Relaxed structures: Mg2Pb

One point defect at a time was put into Mg2Pb: Mg-on-Pb antisite; Mg interstitial. The perfect cell has 27 atoms. Its lattice was held, and the atoms relaxed.

A neutral Mg-on-Pb antisite in Mg2Pb (P-3m1), 27-atom cell, relaxed in r2SCAN (VASP):
{"group": "R-3m", "cell": {"a": 10.139, "c": 22.895}, "sites": [["Mg", "3a", 0, 0, 0], ["Mg", "18h", 0.1092, 0.2185, 0.1129], ["Mg", "18h", 0.1093, 0.5547, 0.1116], ["Mg", "18h", 0.1101, 0.5551, 0.4446], ["Pb", "6c", 0, 0, 0.3335], ["Pb", "18f", 0, 0.3255, 0]]}

A neutral Mg-on-Pb antisite in Mg2Pb (P-3m1), 27-atom cell, relaxed in PBEsol (VASP):
{"group": "R-3m", "cell": {"a": 10.087, "c": 22.888}, "sites": [["Mg", "3a", 0, 0, 0], ["Mg", "18h", 0.1094, 0.2187, 0.1128], ["Mg", "18h", 0.1094, 0.5547, 0.1119], ["Mg", "18h", 0.1106, 0.5553, 0.445], ["Pb", "6c", 0, 0, 0.3333], ["Pb", "18f", 0, 0.3272, 0]]}

A neutral Mg interstitial in Mg2Pb (P-3m1), 27-atom cell, relaxed in r2SCAN (VASP):
{"group": "R3m", "cell": {"a": 10.139, "c": 22.895}, "sites": [["Mg", "3a", 0, 0, 0.9968], ["Mg", "9b", 0.0732, 0.5366, 0.4428], ["Mg", "9b", 0.1066, 0.2132, 0.1158], ["Mg", "9b", 0.108, 0.2161, 0.4437], ["Mg", "9b", 0.1905, 0.381, 0.5631], ["Mg", "9b", 0.2203, 0.4406, 0.2187], ["Mg", "9b", 0.2205, 0.1102, 0.2253], ["Pb", "3a", 0, 0, 0.3333], ["Pb", "3a", 0, 0, 0.6605], ["Pb", "3a", 0, 0, 0.8481], ["Pb", "18c", 0.0038, 0.329, 0.0039]]}

A neutral Mg interstitial in Mg2Pb (P-3m1), 27-atom cell, relaxed in PBEsol (VASP):
{"group": "R3m", "cell": {"a": 10.087, "c": 22.888}, "sites": [["Mg", "3a", 0, 0, 0.0075], ["Mg", "9b", 0.0781, 0.539, 0.4535], ["Mg", "9b", 0.1066, 0.2132, 0.1268], ["Mg", "9b", 0.1081, 0.2162, 0.4564], ["Mg", "9b", 0.1894, 0.3789, 0.5758], ["Mg", "9b", 0.2195, 0.4391, 0.2314], ["Mg", "9b", 0.2216, 0.4432, 0.9027], ["Pb", "3a", 0, 0, 0.3446], ["Pb", "3a", 0, 0, 0.6745], ["Pb", "3a", 0, 0, 0.8625], ["Pb", "18c", 0.0017, 0.3396, 0.6824]]}
